Relaxed structures: Mg8Ag6Sn

Films of Mg8Ag6Sn were cut with (0001), (11-20) or (10-11) faces. Each has the bulk's composition, and bare surfaces. Indices refer to the conventional cell of the ordered crystal (R-3). On the hexagonal axes of the simpler crystal in which Mg and Sn aren't told apart, (0001) is of the type {0001} and (11-20) is of the type {10-10}. The in-plane lattice was held at the bulk's, and all atoms relaxed.

Mg8Ag6Sn (R-3), relaxed in PBEsol:
{"group": "R-3", "cell": {"a": 7.987, "c": 16.805}, "sites": [["Ag", "18f", 0.0007, 0.3399, 0.95], ["Mg", "6c", 0, 0, 0.3329], ["Mg", "18f", 0.0015, 0.3316, 0.1173], ["Sn", "3a", 0, 0, 0]]}

The (0001) surface of Mg8Ag6Sn (R-3), 11.2 Å film, relaxed in r2SCAN:
30
Lattice="8.0269 0 0 -4.0135 6.9515 0 0 0 22.5458" pbc="T T F"
Mg 1.313 2.315 6.582
Mg -2.665 4.658 6.582
Mg 1.353 6.931 6.582
Ag -1.271 2.319 7.558
Ag 2.64 4.691 7.558
Ag -1.369 6.893 7.558
Sn 4.013 2.317 8.216
Mg 0 0 8.421
Mg 0 4.634 8.419
Ag 1.286 2.326 9.369
Ag -2.643 4.675 9.369
Ag 1.356 6.903 9.369
Mg 2.689 0.044 10.382
Mg 6.645 2.307 10.382
Mg 2.707 4.601 10.382
Mg 1.307 2.35 12.164
Mg -2.631 4.645 12.164
Mg 1.325 6.908 12.164
Ag 2.657 0.049 13.177
Ag 6.656 2.277 13.177
Ag 2.727 4.626 13.177
Mg 0 0 14.125
Mg 4.013 2.317 14.127
Sn 0 4.634 14.33
Ag 5.383 0.059 14.987
Ag 1.373 2.261 14.987
Ag 5.285 4.632 14.987
Mg 2.661 0.021 15.964
Mg 6.679 2.294 15.964
Mg 2.701 4.637 15.964

The (0001) surface of Mg8Ag6Sn (R-3), 11.2 Å film, relaxed in PBEsol:
30
Lattice="7.9868 0 0 -3.9934 6.9168 0 0 0 22.5458" pbc="T T F"
Mg 1.306 2.306 6.593
Mg -2.649 4.633 6.593
Mg 1.343 6.895 6.593
Ag -1.271 2.307 7.592
Ag 2.631 4.662 7.592
Ag -1.36 6.864 7.592
Sn 3.993 2.306 8.293
Mg 0 0 8.458
Mg 0 4.611 8.463
Ag 1.279 2.312 9.362
Ag -2.631 4.653 9.362
Ag 1.352 6.869 9.362
Mg 2.676 0.047 10.4
Mg 6.608 2.294 10.4
Mg 2.696 4.576 10.4
Mg 1.297 2.341 12.146
Mg -2.615 4.623 12.146
Mg 1.317 6.87 12.146
Ag 2.642 0.048 13.183
Ag 6.624 2.264 13.183
Ag 2.714 4.605 13.183
Mg 0 0 14.087
Mg 3.993 2.306 14.083
Sn 0 4.611 14.253
Ag 5.353 0.053 14.954
Ag 1.362 2.255 14.954
Ag 5.265 4.61 14.954
Mg 2.65 0.022 15.953
Mg 6.643 2.284 15.953
Mg 2.687 4.611 15.953

The (11-20) surface of Mg8Ag6Sn (R-3), 8.0 Å film, relaxed in r2SCAN:
30
Lattice="7.2989 0.0059 0 -1.5372 10.7398 0 0 0 19.7143" pbc="T T F"
Ag 0.798 6.816 6.735
Mg 5.579 5.491 6.837
Mg 3.543 8.033 6.913
Ag 4.515 2.472 6.998
Ag 5.901 0.033 7.272
Mg -0.104 2.783 7.538
Sn 2.793 4.962 7.507
Mg 1.651 10.624 7.495
Mg -0.896 8.633 7.871
Ag 0.637 0.541 9.054
Mg 2.705 2.464 9.077
Mg 0.168 5.7 9.147
Ag 1.864 8.113 9.071
Ag 5.17 4.023 9.415
Mg 4.394 6.594 9.798
Mg 4.249 9.524 9.916
Ag 5.01 1.356 10.299
Mg 0.176 2.908 10.638
Ag -0.52 8 10.643
Mg 1.176 10.413 10.567
Ag 2.243 4.832 10.661
Mg 2.239 7.479 11.844
Sn 0.088 0.411 12.208
Mg 2.985 2.59 12.177
Mg -0.307 5.488 12.219
Ag 4.279 5.346 12.442
Ag 5.665 2.906 12.716
Mg 5.1 8.085 12.801
Mg 3.064 10.627 12.877
Ag 0.545 9.296 12.979

The (11-20) surface of Mg8Ag6Sn (R-3), 8.0 Å film, relaxed in PBEsol:
30
Lattice="7.2555 0.0001 0 -1.5364 10.6804 0 0 0 19.7143" pbc="T T F"
Mg 5.533 5.403 6.837
Ag 0.78 6.769 6.76
Mg 3.49 7.989 6.894
Ag 4.462 2.464 7.038
Ag 5.845 0.03 7.337
Sn 2.726 4.889 7.502
Mg 1.603 10.564 7.479
Mg -0.125 2.708 7.554
Mg -0.905 8.605 7.861
Ag 0.62 0.514 9.128
Mg 2.688 2.414 9.1
Ag 1.856 8.02 9.085
Mg 0.114 5.688 9.163
Ag 5.091 4.004 9.45
Mg 4.364 6.565 9.781
Mg 4.215 9.455 9.934
Ag 5.024 1.336 10.264
Mg 0.172 2.927 10.614
Ag 2.24 4.826 10.587
Ag -0.533 8 10.629
Mg 1.209 10.333 10.552
Mg 2.228 7.415 11.854
Sn 0.134 0.452 12.212
Mg 2.985 2.633 12.16
Mg -0.28 5.457 12.235
Ag 4.27 5.31 12.377
Ag 5.653 2.876 12.677
Mg 5.088 8.032 12.821
Mg 3.046 10.617 12.877
Ag 0.543 9.252 12.954

The (10-11) surface of Mg8Ag6Sn (R-3), 12.8 Å film, relaxed in r2SCAN:
30
Lattice="7.2989 -0.0047 0 -2.8809 6.7064 0 0 0 25.1218" pbc="T T F"
Ag 3.398 1.048 6.92
Mg 6.054 1.913 7.067
Mg -1.956 6.299 7.256
Ag 3.969 3.956 7.583
Mg 1.604 2.615 8.206
Mg 1.86 5.724 8.357
Ag -0.623 4.088 8.711
Ag 2.261 0.109 9.631
Sn 4.362 2.028 9.622
Mg 4.424 5.108 10.195
Mg -0.009 1.53 10.567
Mg 0.197 4.702 11.308
Ag 2.247 6.52 11.252
Ag 5.312 3.033 12.034
Mg 2.853 1.27 12.196
Mg 3.112 4.412 12.926
Ag 0.652 2.649 13.088
Mg 5.768 0.98 13.814
Ag 0.837 5.869 13.87
Mg -1.325 4.157 14.555
Mg 1.54 0.574 14.927
Sn 1.603 3.655 15.5
Ag 3.704 5.573 15.491
Ag 6.587 1.594 16.41
Mg 1.224 6.664 16.765
Mg 4.36 3.068 16.916
Ag 1.996 1.726 17.539
Mg -2.259 6.094 17.866
Mg -0.09 3.769 18.055
Ag 2.567 4.634 18.202

The (10-11) surface of Mg8Ag6Sn (R-3), 12.8 Å film, relaxed in PBEsol:
30
Lattice="7.2555 -0.0001 0 -2.8595 6.6683 0 0 0 25.1218" pbc="T T F"
Ag 3.375 1.061 6.986
Mg 6.009 1.917 7.06
Mg -1.928 6.257 7.264
Ag 3.939 3.934 7.595
Mg 1.575 2.622 8.225
Mg 1.849 5.694 8.38
Ag -0.654 4.063 8.735
Ag 2.263 0.113 9.632
Sn 4.327 2.043 9.639
Mg 4.398 5.106 10.21
Mg 0.006 1.523 10.58
Mg 0.202 4.679 11.304
Ag 2.226 6.511 11.26
Ag 5.292 3.012 12.031
Mg 2.828 1.263 12.211
Mg 3.105 4.392 12.911
Ag 0.64 2.643 13.091
Mg 5.73 0.976 13.818
Ag 0.847 5.812 13.862
Mg -1.329 4.132 14.542
Mg 1.535 0.549 14.912
Sn 1.606 3.612 15.482
Ag 3.67 5.542 15.489
Ag -0.669 1.592 16.387
Mg 1.224 6.629 16.742
Mg 4.358 3.033 16.897
Ag 1.993 1.721 17.527
Mg -2.255 6.066 17.858
Mg -0.077 3.738 18.062
Ag 2.557 4.594 18.136
